Tetragonal Ba2RuTaO6 from first principles

Ba2RuTaO6 was built from Ba2FeTaO6 (P4/mmm; itself made from BaTiO3 by substitution) by replacing Fe by Ru.

Structure relaxed by LDA in the program GPAW. Also run on that structure: r2SCAN (VASP) and PBE (VASP). Relaxed separately: the machine-learned potential SevenNet-l3i5.

Computing times, on virtual CPUs of a shared server
Method | k-points | One run
LDA (GPAW) | 7×7×4 | 2.6 min on 8 CPUs
PBE (VASP) | 7×7×4 | not given
r2SCAN (VASP) | 7×7×4 | not given
SevenNet-l3i5 | n/a | under 1 s on 1 CPU
One run is the wall time to compute the 10-atom cell from scratch, at fixed geometry with those k-points, plus any analysis of its bands, orbitals and charges, which differs between methods.

The density of states is a broadened average over interpolated bands, and can be 20% or more from the value at the Fermi level itself. LDA often misses the gap of magnetic compounds like this one. The spins were started parallel, and another order may lie lower.

The crystal is tetragonal (P4/mmm). Its primitive cell in JSON:
{"lattice_angstrom": [[0.0, 2.8336, -2.8336], [0.0, 2.8336, 2.8336], [7.9428, 0.0, 0.0]], "species": ["O", "O", "O", "O", "O", "O", "Ru", "Ba", "Ba", "Ta"], "fractional": [[0.0, 0.0, 0.2552], [0.5, 0.0, 0.0], [0.0, 0.5, 0.0], [0.0, 0.0, 0.7448], [0.5, 0.0, 0.5], [0.0, 0.5, 0.5], [0.0, 0.0, 0.0], [0.5, 0.5, 0.2309], [0.5, 0.5, 0.7691], [0.0, 0.0, 0.5]]}

At 0 K, SevenNet-l3i5 finds no imaginary vibration in a supercell of 40 atoms.

Property | Method and value
Formation energy (eV/atom) | LDA gives −2.816
Spin moment per atom (μB) | LDA gives 0.06, r2SCAN gives 0.11, PBE gives 0.10
Volume per atom (Å³) | LDA gives 12.76, SevenNet-l3i5 gives 13.80
Bulk modulus (GPa) | SevenNet-l3i5 gives 161
Density of states at E_F (states/eV per atom) | LDA gives 0.39, r2SCAN gives 0.18, PBE gives 0.28

It has no band gap in LDA, and the states at the Fermi level are mainly Ru d.